Computed properties of CaYNi2 (P4/mmm)

CaYNi2 was built from CaYPt2 (P4/mmm) by replacing Pt by Ni.

Our DFT code relaxed the cell in r2SCAN, with our DFT code's soft PAW datasets, plane waves to 500 eV, Gaussian smearing of 0.1 eV. That geometry also served for RPA@r2SCAN (VASP). A copy was also relaxed with the hybrid HSE06 (our DFT code) and PBEsol (our DFT code).

Computing times, on virtual CPUs of a shared Intel Xeon server
Method | k-points | One run
r2SCAN (our DFT code) | 11×11×6 | 85 s on 1 CPU
PBEsol (our DFT code) | 11×11×6 | 82 s on 1 CPU
r2SCAN+rVV10 (our DFT code) | 11×11×6 | 1.8 min on 2 CPUs
HSE06 (our DFT code) | 9×9×5 | 2.5 min on 4 CPUs
RPA@r2SCAN (VASP) | n/a | not given
PBEsol+DMFT (w2dynamics) | 14×14×8 | not given
One run is the wall time to compute the 4-atom cell from scratch, at fixed geometry with those k-points, plus any analysis of its bands, orbitals and charges, which differs between methods. The RPA's time for a cell covers about twenty starts of its program, on the primitive cell and several k-meshes, which count as one run. DMFT's k-points and times are for primitive cells, which can have fewer atoms, and one run covers its bands and all the iterations of its loop.

The properties listed below are for a state with no moment on Ni. The RPA's numerical error is about 5 meV per atom in a crystal with a clear gap and 15 in one without, or at times three times that, so it doesn't resolve smaller differences. Its formation energies count from magnetic elements whose own energies can be 0.1 to 0.2 eV per atom off. The Fermi velocity is from interpolated bands, which at times puts it 10 to 20% too low. HSE06 tends to make a metal's bands too wide and its moments too large, so a GGA is often nearer to measurement. The density of states is a broadened average over interpolated bands, and can be 20% or more from the value at the Fermi level itself.

The crystal is tetragonal (P4/mmm). Its primitive cell in extended XYZ format, in Å:
4
Lattice="0 3.3991 0 0 0 3.3991 6.7736 0 0" pbc="T T T"
Ca 0 0 0
Y 3.387 0 0
Ni 1.906 1.7 1.7
Ni 4.867 1.7 1.7

At 0 K, r2SCAN finds no imaginary vibration at the zone centre.

Formation energy (eV/atom): r2SCAN gives −0.145, HSE06 gives −0.179, PBEsol gives −0.183, RPA@r2SCAN gives −0.143
Volume per atom (Å³): r2SCAN gives 19.57, HSE06 gives 19.91, PBEsol gives 18.97
Bulk modulus (GPa): HSE06 gives 57, PBEsol gives 64
Density of states at E_F (states/eV per atom): r2SCAN gives 0.55, HSE06 gives 0.49, PBEsol gives 0.56
Shear modulus (GPa): PBEsol gives 32
Debye temperature from elasticity (K): PBEsol gives 303
Highest phonon at Γ (cm⁻¹): r2SCAN gives 218, HSE06 gives 217, PBEsol gives 220
Mean Fermi velocity (10⁵ m/s): r2SCAN gives 5.0, HSE06 gives 5.2, PBEsol gives 4.8

It has no band gap in r2SCAN, and the states at the Fermi level are mainly Ni d and Y d. It has none in HSE06 either. Dynamical mean-field theory (PBEsol+DMFT in w2dynamics; U = 8.5 eV and J = 0.93 eV on Ni d) describes the paramagnet at 600 K. Such results depend on U and J. The paramagnet is a Fermi liquid. It has a mass enhancement of 1.2 and no large unscreened d moment.